Relaxed structures from a DFT study of Ag on Si's site in Si3N4 (P31c)

They can include metastable forms and reference structures, such as a clean host or a free molecule. Learned potentials proposed many of the starting structures, and made any amorphous part.

A periodic cell (AgN48Si35, charge -1, atomic moments summing to 1.6 μB), relaxed in r2SCAN:
84
Lattice="3.8763 -6.7139 5.6197 -7.7525 0 5.6197 -3.8763 -6.7139 -5.6197" pbc="T T T"
N -3.883 -6.724 -3.973
N -2.652 -8.84 -2.624
N -6.328 -6.698 -2.592
N -2.63 -4.622 -2.582
N -1.598 -11.134 -1.309
N -5.085 -9.297 -1.313
N -8.796 -6.422 -1.299
N -1.041 -6.408 -1.28
N -1.172 -2.622 -1.276
Si -3.563 -8.449 -1.192
N -5.541 -4.453 -1.24
N -3.874 -6.747 -1.145
Si -5.505 -6.175 -1.141
Si -2.575 -5.609 -1.137
Si -0.128 -7.257 -0.07
Si -1.35 -10.011 0
Si -6.19 -9.602 -0.014
Si -8.013 -7.285 -0.022
Si -5.252 -3.246 -0.021
Si -2.329 -2.892 -0.01
N -2.706 -9.05 0.096
N -6.396 -6.757 0.2
N -2.696 -4.568 0.223
N -0.72 -6.861 1.447
N -1.153 -10.83 1.546
N -5.601 -9.031 1.531
N -8.813 -7.006 1.506
N -5.039 -3.955 1.547
N -1.701 -2.312 1.515
Si -10.324 -7.843 1.623
Si -5.609 -7.289 1.649
Si -1.635 -0.579 1.64
Si 0.312 -11.739 1.651
Ag -2.484 -7.7 1.733
N -4.162 -6.505 1.708
Si -3.629 -4.946 1.657
N -3.881 -11.203 2.499
N -7.763 -4.47 2.493
N 0.035 -4.424 2.542
Si -4.094 -12.883 2.804
Si -2.294 -10.585 2.844
Si -5.223 -10.149 2.809
Si -8.019 -6.157 2.804
Si -0.125 -6.11 2.823
Si -6.198 -3.797 2.802
Si 1.619 -3.803 2.816
Si -9.119 -3.445 2.815
Si -1.355 -3.43 2.8
N -6.502 -11.317 3.019
N 1.491 -6.677 3.031
N -2.622 -4.588 3.013
N -6.428 -6.751 3.059
N -6.556 -2.123 3.053
N -2.628 -8.993 3.273
N -0.988 -6.379 4.324
N -5.563 -4.415 4.31
Si -6.434 -12.302 4.446
N -5.073 -9.338 4.354
N -3.846 -6.731 4.441
Si -5.472 -6.152 4.383
Si -2.543 -5.601 4.419
Si -3.594 -8.444 4.519
Si 2.287 -6.134 4.455
Si -7.451 -1.71 4.462
N -7.755 -8.959 5.309
N -0.013 -8.934 5.271
N -3.9 -2.255 5.291
Si -6.198 -9.613 5.631
Si -0.21 -7.252 5.602
Si -5.237 -3.298 5.601
N -6.538 -11.306 5.846
N -6.229 -6.769 5.776
N 1.433 -6.728 5.829
N -2.658 -4.585 5.814
N -6.518 -2.139 5.832
N -2.668 -8.838 5.901
N -1.012 -7.029 7.143
N -5.023 -4.101 7.135
N -5.577 -9.031 7.162
Si -5.483 -7.292 7.245
Si -3.545 -5.013 7.245
Si -2.547 -7.833 7.288
N -3.853 -6.711 7.273
N -3.854 -6.726 10.098

A periodic cell (AgN48Si35, charge +1, atomic moments summing to 1.5 μB), relaxed in r2SCAN:
84
Lattice="3.8763 -6.7139 5.6197 -7.7525 0 5.6197 -3.8763 -6.7139 -5.6197" pbc="T T T"
N -3.884 -6.725 -3.942
N -2.636 -8.819 -2.592
N -6.329 -6.69 -2.595
N -2.633 -4.612 -2.581
N -1.628 -11.125 -1.297
N -5.059 -9.3 -1.29
N -8.797 -6.425 -1.296
N -1.03 -6.409 -1.319
N -1.168 -2.621 -1.279
Si -3.553 -8.436 -1.165
Si -2.554 -5.594 -1.15
N -5.554 -4.452 -1.246
N -3.87 -6.731 -1.064
Si -5.516 -6.171 -1.145
Si -0.13 -7.25 -0.119
Si -1.341 -10.025 0.014
Si -6.191 -9.611 -0.009
Si -8.007 -7.285 -0.023
Si -5.25 -3.262 -0.022
Si -2.32 -2.882 -0.016
N -2.68 -9.005 0.159
N -6.372 -6.761 0.208
N -2.677 -4.569 0.221
N -0.793 -6.721 1.366
N -5.587 -9.046 1.535
N -8.801 -7.005 1.502
N -5.044 -4.001 1.539
N -1.711 -2.306 1.519
N -1.16 -10.84 1.553
Si -10.315 -7.836 1.634
Si -5.606 -7.327 1.641
Si -3.591 -4.906 1.65
Si -1.64 -0.577 1.635
Si 0.314 -11.743 1.658
N -4.057 -6.569 1.728
Ag -2.328 -7.784 1.853
N -3.906 -11.226 2.484
N -7.758 -4.458 2.479
N 0.038 -4.393 2.544
Si -4.11 -12.905 2.801
Si -2.318 -10.658 2.831
Si -5.241 -10.174 2.813
Si -8.003 -6.139 2.77
Si -0.129 -6.063 2.815
Si -6.197 -3.793 2.805
Si 1.631 -3.778 2.818
Si -9.117 -3.44 2.813
Si -1.354 -3.404 2.807
N -6.521 -11.327 3.024
N -6.379 -6.708 3.033
N 1.464 -6.675 3.01
N -2.615 -4.583 3.018
N -6.551 -2.119 3.045
N -2.704 -9.045 3.25
N -1.01 -6.413 4.288
N -5.562 -4.398 4.317
N -5.101 -9.348 4.353
N -3.865 -6.731 4.38
Si -5.49 -6.119 4.402
Si 2.271 -6.138 4.449
Si -2.543 -5.592 4.424
Si -6.441 -12.311 4.451
Si -3.644 -8.46 4.537
Si -7.449 -1.708 4.464
N -7.763 -8.953 5.342
N -0.018 -8.95 5.265
N -3.888 -2.253 5.291
Si -6.207 -9.626 5.644
Si -0.214 -7.267 5.594
Si -5.237 -3.281 5.609
N -6.555 -11.31 5.848
N -6.246 -6.764 5.779
N 1.422 -6.731 5.822
N -2.656 -4.595 5.818
N -6.519 -2.13 5.842
N -2.666 -8.843 5.877
N -1.02 -7.038 7.128
N -5.023 -4.094 7.138
N -5.578 -9.03 7.158
Si -5.487 -7.299 7.242
N -3.861 -6.716 7.237
Si -3.554 -5.017 7.247
Si -2.55 -7.835 7.279
N -3.869 -6.726 10.089

A periodic cell (AgN48Si35, charge -2, atomic moments summing to 0.8 μB), relaxed in r2SCAN:
84
Lattice="3.8763 -6.7139 5.6197 -7.7525 0 5.6197 -3.8763 -6.7139 -5.6197" pbc="T T T"
N -3.871 -6.728 -3.986
N -2.641 -8.849 -2.612
N -6.321 -6.699 -2.598
N -2.612 -4.633 -2.596
N -1.551 -11.141 -1.317
N -5.122 -9.272 -1.333
N -8.802 -6.42 -1.307
N -1.029 -6.409 -1.271
N -1.169 -2.61 -1.292
Si -3.561 -8.488 -1.171
N -3.854 -6.775 -1.177
N -5.502 -4.505 -1.21
Si -5.484 -6.211 -1.134
Si -2.568 -5.619 -1.142
Si -5.26 -3.218 -0.055
Si -1.38 -10.014 0.017
Si -6.207 -9.597 -0.031
Si -8.037 -7.296 -0.031
Si -0.194 -7.244 0.025
Si -2.326 -2.872 -0.026
N -2.778 -9.147 0.11
N -6.425 -6.789 0.172
N -2.677 -4.543 0.195
N -1.141 -10.861 1.548
N -5.613 -9.023 1.521
N -8.809 -7.013 1.512
N -0.831 -6.855 1.501
N -4.186 -6.434 1.507
N -5.017 -3.888 1.549
N -1.685 -2.308 1.501
Si 0.33 -11.742 1.636
Si -10.32 -7.853 1.639
Si -5.604 -7.268 1.608
Si -3.623 -4.903 1.614
Si -1.627 -0.575 1.635
Ag -2.73 -7.8 1.833
N -3.85 -11.176 2.526
N -7.748 -4.471 2.493
N 0.035 -4.421 2.574
Si -4.08 -12.863 2.808
Si -5.215 -10.142 2.797
Si -8.007 -6.163 2.815
Si -0.161 -6.126 2.805
Si -6.179 -3.788 2.796
Si 1.618 -3.814 2.834
Si -9.109 -3.448 2.804
Si -1.357 -3.428 2.796
Si -2.235 -10.599 2.882
N -6.488 -11.313 3.003
N -6.397 -6.738 3.034
N 1.48 -6.673 3.031
N -2.637 -4.578 2.999
N -6.544 -2.115 3.071
N -2.376 -9.029 3.419
N -5.046 -9.322 4.333
N -0.99 -6.356 4.345
N -5.571 -4.426 4.316
Si -6.436 -12.294 4.437
N -3.846 -6.74 4.402
Si -5.485 -6.17 4.396
Si 2.288 -6.13 4.445
Si -2.546 -5.595 4.4
Si -3.53 -8.456 4.506
Si -7.449 -1.706 4.467
N -7.776 -8.95 5.337
N -0.005 -8.909 5.276
N -3.925 -2.266 5.286
Si -6.201 -9.587 5.615
Si -0.209 -7.231 5.605
Si -5.253 -3.31 5.607
N -6.522 -11.293 5.83
N -6.254 -6.776 5.789
N 1.44 -6.717 5.829
N -2.677 -4.582 5.801
N -6.526 -2.144 5.842
N -2.688 -8.838 5.943
N -5.03 -4.107 7.138
N -5.567 -9.031 7.155
N -1.012 -7.006 7.15
Si -3.55 -5.01 7.239
Si -2.543 -7.825 7.305
Si -5.492 -7.291 7.252
N -3.856 -6.706 7.272
N -3.85 -6.724 10.094

A periodic cell (AgN48Si35, atomic moments summing to 2.3 μB), relaxed in r2SCAN:
84
Lattice="3.8763 -6.7139 5.6197 -7.7525 0 5.6197 -3.8763 -6.7139 -5.6197" pbc="T T T"
N -3.876 -6.724 -3.961
N -2.645 -8.838 -2.602
N -6.323 -6.69 -2.592
N -2.621 -4.619 -2.583
N -1.613 -11.127 -1.295
N -5.082 -9.3 -1.307
N -8.797 -6.419 -1.297
N -1.027 -6.407 -1.28
N -1.165 -2.616 -1.278
Si -3.573 -8.444 -1.191
N -5.534 -4.457 -1.23
N -3.867 -6.743 -1.128
Si -5.505 -6.178 -1.141
Si -2.562 -5.602 -1.145
Si -0.139 -7.252 -0.057
Si -1.337 -10.02 0.015
Si -6.196 -9.607 -0.014
Si -8.02 -7.286 -0.023
Si -5.245 -3.251 -0.012
Si -2.317 -2.881 -0.013
N -2.722 -9.054 0.126
N -6.398 -6.763 0.195
N -2.678 -4.563 0.218
N -5.589 -9.033 1.529
N -8.8 -7.01 1.517
N -0.775 -6.845 1.463
N -1.697 -2.312 1.52
N -1.146 -10.837 1.553
Si -10.316 -7.841 1.636
Si -5.617 -7.303 1.628
N -4.13 -6.515 1.634
Si -3.6 -4.915 1.645
N -5.034 -3.973 1.556
Si -1.63 -0.579 1.642
Si 0.325 -11.741 1.651
Ag -2.533 -7.735 1.753
N -3.877 -11.198 2.506
N -7.753 -4.465 2.495
N 0.034 -4.424 2.546
Si -4.093 -12.883 2.809
Si -2.282 -10.619 2.85
Si -5.227 -10.155 2.811
Si -8.004 -6.149 2.801
Si -0.132 -6.104 2.842
Si -6.191 -3.795 2.816
Si 1.62 -3.802 2.821
Si -9.11 -3.441 2.815
Si -1.353 -3.427 2.802
N -6.504 -11.314 3.024
N -6.385 -6.722 3.042
N 1.481 -6.676 3.034
N -2.619 -4.595 3.015
N -6.546 -2.121 3.061
N -2.572 -9.004 3.285
N -5.06 -9.334 4.349
N -0.994 -6.39 4.332
N -5.561 -4.412 4.325
N -3.847 -6.732 4.418
Si -5.474 -6.143 4.407
Si -2.54 -5.597 4.43
Si -6.434 -12.302 4.45
Si -3.584 -8.443 4.528
Si 2.283 -6.135 4.462
Si -7.445 -1.704 4.471
N -7.757 -8.953 5.33
N -0.01 -8.939 5.282
N -3.9 -2.256 5.297
Si -6.188 -9.61 5.635
Si -0.208 -7.255 5.615
Si -5.238 -3.294 5.615
N -6.536 -11.299 5.844
N -6.243 -6.764 5.793
N 1.433 -6.728 5.835
N -2.66 -4.587 5.821
N -6.517 -2.136 5.846
N -2.661 -8.841 5.905
N -1.013 -7.026 7.149
N -5.023 -4.1 7.145
N -5.569 -9.028 7.163
Si -2.543 -7.832 7.296
Si -5.481 -7.293 7.257
N -3.853 -6.712 7.27
Si -3.548 -5.014 7.253
N -3.857 -6.721 10.1

A periodic cell (AgN48Si35, atomic moments summing to 0.8 μB), relaxed in r2SCAN:
84
Lattice="3.8763 -6.7139 5.6197 -7.7525 0 5.6197 -3.8763 -6.7139 -5.6197" pbc="T T T"
N -3.861 -6.753 -3.982
N -2.675 -8.886 -2.617
N -6.356 -6.727 -2.562
N -2.602 -4.599 -2.603
N -5.019 -9.354 -1.28
N -1.022 -6.34 -1.269
N -1.155 -2.633 -1.264
Si -3.558 -8.402 -1.202
N -3.894 -6.691 -1.204
N -8.804 -6.382 -1.248
Si -5.526 -6.132 -1.156
Si -2.573 -5.574 -1.168
N -5.634 -4.401 -1.212
Ag -1.133 -10.029 -0.188
Si -6.169 -9.599 -0.002
Si -7.975 -7.256 0.011
Si -0.213 -7.091 0.045
Si -5.237 -3.269 0.022
Si -2.313 -2.887 0.011
N -2.616 -8.653 0.174
N -6.332 -6.735 0.237
N -2.685 -4.575 0.221
N -5.569 -9.028 1.54
N -8.78 -7.02 1.546
N -5.03 -4.081 1.546
N -1.7 -2.323 1.544
Si -10.302 -7.861 1.636
Si -2.545 -7.818 1.645
N -1.042 -6.976 1.552
Si 0.293 -11.764 1.687
Si -5.507 -7.295 1.655
N -3.884 -6.708 1.662
Si -3.569 -5.009 1.651
Si -1.634 -0.587 1.665
N -1.181 -10.992 1.753
N -0.051 -4.508 2.413
N -3.903 -11.199 2.513
N -7.736 -4.475 2.485
Si 1.51 -3.864 2.728
Si -4.107 -12.883 2.831
Si -5.238 -10.161 2.808
Si -7.966 -6.156 2.815
Si -0.228 -6.179 2.835
Si -6.173 -3.813 2.804
Si -1.364 -3.457 2.804
Si -9.079 -3.442 2.818
Si -2.34 -10.55 2.858
N -6.542 -11.295 3.037
N -2.657 -8.845 3.022
N 1.359 -6.857 3.024
N -6.326 -6.693 3.045
N -2.65 -4.599 3.044
N -6.548 -2.134 3.028
N 2.014 -4.641 4.149
N -4.989 -9.355 4.341
N -5.543 -4.383 4.321
Si -6.479 -12.305 4.442
Si -3.535 -8.405 4.445
N -1.026 -6.396 4.368
Si 2.202 -6.274 4.421
Si -5.488 -6.107 4.449
N -3.871 -6.711 4.466
Si -2.558 -5.584 4.465
Si -7.431 -1.72 4.459
N -0.012 -8.957 5.313
N -7.513 -8.678 5.275
N -3.862 -2.223 5.297
Si -6.091 -9.575 5.633
Si -0.234 -7.273 5.643
Si -5.205 -3.264 5.595
N -6.662 -11.226 5.807
N -2.626 -8.806 5.845
N -2.671 -4.57 5.846
N -6.488 -2.123 5.827
N 1.418 -6.782 5.854
N -6.303 -6.602 5.882
N -5.486 -9.033 7.147
N -5.043 -4.086 7.116
N -1.038 -7.017 7.173
Si -2.568 -7.825 7.272
Si -5.501 -7.295 7.259
N -3.881 -6.701 7.284
Si -3.581 -4.999 7.261
N -3.887 -6.744 10.079

A periodic cell (AgN48Si35, atomic moments summing to 0.8 μB), relaxed in r2SCAN:
84
Lattice="3.8763 -6.7139 5.6197 -7.7525 0 5.6197 -3.8763 -6.7139 -5.6197" pbc="T T T"
N -3.87 -6.762 -3.965
N -2.678 -8.891 -2.591
N -6.366 -6.728 -2.552
N -2.62 -4.601 -2.581
N -5.026 -9.356 -1.254
N -1.042 -6.351 -1.256
Si -3.576 -8.392 -1.184
N -3.912 -6.686 -1.192
N -8.809 -6.395 -1.238
N -5.645 -4.402 -1.197
N -1.166 -2.643 -1.249
Si -5.541 -6.132 -1.143
Si -2.589 -5.576 -1.149
Ag -1.247 -10.032 -0.145
Si -6.18 -9.606 0.019
Si -7.984 -7.264 0.023
Si -5.251 -3.271 0.038
Si -2.322 -2.894 0.029
Si -0.246 -7.12 0.058
N -2.659 -8.603 0.214
N -6.344 -6.739 0.249
N -2.695 -4.58 0.243
N -5.586 -9.031 1.561
N -8.789 -7.037 1.56
N -1.057 -6.975 1.574
N -5.044 -4.081 1.562
N -1.705 -2.328 1.562
Si 0.294 -11.772 1.693
Si -10.311 -7.87 1.652
Si -2.571 -7.797 1.686
Si -5.526 -7.296 1.672
N -3.909 -6.695 1.698
Si -3.583 -5.003 1.674
Si -1.642 -0.588 1.677
N -1.189 -10.998 1.767
N -3.913 -11.2 2.53
N -7.755 -4.485 2.501
N -0.046 -4.514 2.47
Si 1.522 -3.869 2.738
Si -4.119 -12.887 2.843
Si -5.254 -10.166 2.828
Si -7.983 -6.166 2.829
Si -6.191 -3.826 2.818
Si -1.368 -3.457 2.831
Si -9.097 -3.448 2.83
Si -2.35 -10.55 2.876
Si -0.236 -6.193 2.858
N -2.676 -8.846 3.046
N 1.342 -6.882 3.043
N -6.558 -2.147 3.045
N -6.55 -11.309 3.056
N -6.345 -6.702 3.063
N -2.655 -4.599 3.063
N 2.132 -4.66 4.112
N -5.561 -4.396 4.335
N -5.016 -9.355 4.358
N -1.04 -6.405 4.387
Si 2.213 -6.3 4.422
Si -6.482 -12.317 4.468
Si -3.558 -8.412 4.471
N -3.886 -6.716 4.488
Si -5.506 -6.121 4.466
Si -2.571 -5.59 4.484
Si -7.437 -1.739 4.477
N -0.021 -8.962 5.334
N -7.571 -8.72 5.277
N -3.871 -2.231 5.306
Si -6.126 -9.603 5.648
Si -5.212 -3.274 5.602
Si -0.242 -7.277 5.659
N -6.624 -11.262 5.843
N -6.498 -2.141 5.847
N -2.641 -8.812 5.866
N 1.411 -6.776 5.861
N -6.331 -6.64 5.887
N -2.677 -4.578 5.867
N -5.05 -4.094 7.118
N -5.513 -9.044 7.156
N -1.05 -7.022 7.187
Si -2.581 -7.833 7.293
Si -5.521 -7.311 7.272
N -3.9 -6.712 7.301
Si -3.592 -5.01 7.281
N -3.882 -6.767 10.098

A periodic cell (AgN48Si35, charge -1), relaxed in r2SCAN:
84
Lattice="3.8763 -6.7139 5.6197 -7.7525 0 5.6197 -3.8763 -6.7139 -5.6197" pbc="T T T"
N -3.857 -6.771 -3.975
N -2.672 -8.889 -2.593
N -6.368 -6.739 -2.558
N -2.632 -4.596 -2.589
N -5.014 -9.351 -1.264
N -1.048 -6.339 -1.269
N -1.166 -2.649 -1.269
Si -3.562 -8.382 -1.178
N -3.915 -6.675 -1.201
N -8.803 -6.397 -1.246
Si -5.543 -6.126 -1.152
Si -2.59 -5.569 -1.159
N -5.667 -4.399 -1.168
Ag -1.326 -10.049 -0.044
Si -6.17 -9.604 0.008
Si -7.977 -7.266 0.01
Si -0.257 -7.204 0.001
Si -5.252 -3.263 0.041
Si -2.317 -2.89 0.018
N -2.692 -8.568 0.239
N -6.337 -6.744 0.242
N -2.694 -4.574 0.238
N -8.781 -7.046 1.547
N -1.69 -2.324 1.547
N -5.586 -9.027 1.554
Si -10.306 -7.881 1.645
N -1.032 -7.001 1.555
N -5.037 -4.067 1.564
Si 0.273 -11.772 1.687
Si -2.57 -7.785 1.693
Si -5.519 -7.29 1.666
N -3.908 -6.674 1.715
Si -3.578 -4.99 1.674
Si -1.633 -0.574 1.661
N -1.237 -11.081 1.792
N -3.908 -11.195 2.533
N -7.764 -4.479 2.476
N -0.002 -4.509 2.488
Si -4.116 -12.88 2.838
Si -5.249 -10.164 2.823
Si -7.99 -6.163 2.818
Si -0.216 -6.193 2.835
Si 1.586 -3.865 2.751
Si -6.199 -3.829 2.805
Si -1.333 -3.454 2.82
Si -9.118 -3.447 2.799
Si -2.341 -10.554 2.891
N -6.524 -11.325 3.04
N 1.352 -6.88 3.039
N -6.346 -6.682 3.042
N -6.556 -2.148 3.032
N -2.668 -8.843 3.053
N -2.631 -4.593 3.053
N 2.321 -4.655 4.027
N -5.566 -4.399 4.321
N -5.011 -9.359 4.353
N -1.036 -6.407 4.367
Si 2.248 -6.263 4.395
Si -6.483 -12.317 4.468
Si -3.564 -8.414 4.471
N -3.887 -6.712 4.485
Si -5.515 -6.127 4.46
Si -2.564 -5.589 4.474
Si -7.435 -1.747 4.467
N -7.613 -8.762 5.052
N -0.018 -8.957 5.33
N -3.861 -2.231 5.279
Si -6.195 -9.599 5.594
Si -0.228 -7.267 5.641
Si -5.204 -3.271 5.577
N -6.613 -11.277 5.85
N 1.424 -6.767 5.836
N -6.492 -2.147 5.834
N -2.643 -8.806 5.866
N -6.345 -6.678 5.86
N -2.666 -4.578 5.857
N -5.574 -9.047 7.127
N -5.034 -4.083 7.078
N -1.044 -7.015 7.172
Si -2.579 -7.823 7.286
Si -5.535 -7.318 7.254
N -3.907 -6.713 7.29
Si -3.591 -5.007 7.28
N -3.864 -6.787 10.095

A periodic cell (AgN96Si71, charge -3), relaxed in r2SCAN:
168
Lattice="0 13.4278 0 11.6288 6.7139 0 -3.8763 6.7139 -11.2395" pbc="T T T"
Ag 5.845 16.446 -11.232
Si 2.515 23.6 -11.235
N 5.314 13.377 -11.066
N -2.652 8.83 -11.008
N 1.244 11.332 -11.015
N -2.471 13.508 -10.979
N 1.206 15.568 -11.026
N -2.612 17.981 -11.025
N 4.874 18.267 -10.972
N 1.424 20.125 -11.027
N 5.061 22.286 -11.024
N 2.72 9.379 -9.698
N -1.686 11.119 -9.727
N 2.853 13.135 -9.712
N -1.146 16.054 -9.717
N 2.145 17.835 -9.689
N -1.016 19.817 -9.711
N 6.715 19.852 -9.7
N 6.061 24.55 -9.72
Si 1.317 12.322 -9.597
Si -1.648 12.85 -9.616
Si 6.135 12.877 -9.616
N -0.003 13.434 -9.586
N 7.778 13.392 -9.617
Si 0.318 15.131 -9.596
Si 8.063 15.121 -9.582
Si -2.552 19.004 -9.622
Si 5.168 19.055 -9.584
Si 2.249 19.575 -9.594
Si 4.177 21.872 -9.585
N 3.842 20.212 -9.504
N 6.657 15.89 -9.338
N 0.023 8.958 -8.757
N 7.743 22.383 -8.751
N 3.865 15.678 -8.689
Si -1.342 9.988 -8.47
Si -2.313 16.314 -8.463
Si -0.235 7.274 -8.434
Si 1.574 9.621 -8.431
Si 3.659 13.989 -8.425
Si 2.521 16.712 -8.418
Si 7.528 20.687 -8.449
Si 6.399 23.427 -8.443
Si 5.457 16.335 -8.35
N -2.539 8.778 -8.225
N 1.21 11.307 -8.208
N -2.458 13.448 -8.211
N 5.281 13.416 -8.205
N 1.239 15.545 -8.205
N -2.669 17.999 -8.231
N 5.069 18.035 -8.174
N 1.406 20.165 -8.205
N 5.115 22.287 -8.201
N -1.024 7.017 -6.89
N 2.179 9.034 -6.899
N -1.168 10.804 -6.919
N 6.589 10.817 -6.909
N 2.834 13.722 -6.896
N -1.692 15.744 -6.941
N 2.704 17.535 -6.881
N 6.721 20.46 -6.902
Si 2.237 7.296 -6.789
Si 0.297 11.73 -6.793
Si 8.055 11.749 -6.821
N -0.011 13.431 -6.78
N 7.736 13.447 -6.813
Si -1.642 14.011 -6.796
Si 6.098 14.021 -6.788
Si 9.073 14.548 -6.801
Si 1.31 14.554 -6.778
N 5.927 15.736 -6.755
Si 4.179 18.451 -6.77
N 3.868 20.157 -6.751
Si 5.189 21.272 -6.793
N 0.013 17.922 -5.983
N 3.866 11.185 -5.936
N 7.728 17.891 -5.917
Si -1.349 16.901 -5.698
Si -0.218 6.166 -5.62
Si 2.514 10.158 -5.624
Si 5.446 10.544 -5.627
Si 3.643 12.872 -5.62
Si 6.363 16.867 -5.567
Si 1.561 17.243 -5.614
Si 9.312 17.232 -5.647
Si 7.509 19.586 -5.628
N 9.005 11.347 -5.456
N 1.419 6.705 -5.394
N 5.083 8.856 -5.406
N 1.234 11.318 -5.408
N 5.291 13.372 -5.405
N 1.197 15.558 -5.394
N 8.942 15.553 -5.413
N 5.096 18.04 -5.371
N 9.159 20.107 -5.418
N -1.179 16.086 -4.212
N -1.029 6.398 -4.09
N 2.716 9.328 -4.104
N 6.06 11.102 -4.094
N 2.829 13.12 -4.092
N 2.165 17.828 -4.081
N 9.978 17.782 -4.136
N 6.691 19.846 -4.106
Si 2.231 6.134 -3.965
N 3.858 6.719 -3.962
Si 4.189 8.414 -3.982
Si 1.291 12.311 -3.977
Si 9.059 12.296 -3.998
Si 6.113 12.839 -3.976
N -0.041 13.423 -3.974
N 7.741 13.428 -4.012
Si 0.251 15.146 -3.958
Si 8.057 15.127 -3.977
N 6.599 16.067 -4.037
Si 5.174 19.031 -3.963
Si 9.968 19.511 -3.999
N 7.746 8.913 -3.155
N 0.006 8.929 -3.142
N 3.876 15.674 -3.145
Si 9.341 9.58 -2.876
Si -0.235 7.245 -2.789
Si 7.534 7.224 -2.816
Si 1.573 9.581 -2.826
Si 6.418 9.966 -2.82
Si 3.628 13.992 -2.813
Si 5.433 16.332 -2.79
Si 2.513 16.693 -2.8
Si 10.286 16.679 -2.831
N 1.42 6.744 -2.585
N 5.114 8.821 -2.599
N 1.211 11.264 -2.613
N 8.908 11.274 -2.645
N 5.275 13.457 -2.605
N 1.27 15.504 -2.62
N 8.998 15.546 -2.606
N 5.079 18.02 -2.579
N 9.078 19.914 -2.605
N 10.185 8.736 -1.746
N 2.735 4.052 -1.27
N 6.71 7.015 -1.282
Si 10.021 7.179 -1.284
N 2.207 9.027 -1.3
N 6.564 10.814 -1.313
N 7.715 13.479 -1.259
N 2.837 13.735 -1.28
N 10.588 13.769 -1.268
N 6.021 15.758 -1.256
N 10.482 17.48 -1.286
Si 4.163 5.002 -1.156
N 3.864 6.711 -1.157
Si 5.183 7.833 -1.171
Si 0.337 11.67 -1.169
Si 8.054 11.746 -1.18
N 0.03 13.335 -1.169
Si 6.107 14.022 -1.183
Si 1.27 14.55 -1.157
Si 9.054 14.55 -1.172
Si 2.229 7.291 -1.144
N 0.066 4.563 -0.454
N 3.885 11.193 -0.326
N 7.745 17.906 -0.321
Si 1.468 3.834 -0.031
Si 7.54 6.17 -0.011
Si 2.553 10.141 -0.017
Si 5.463 10.546 -0.009
Si 11.395 12.82 -0.014
Si 3.658 12.882 -0.012
Si 9.32 17.253 -0.009
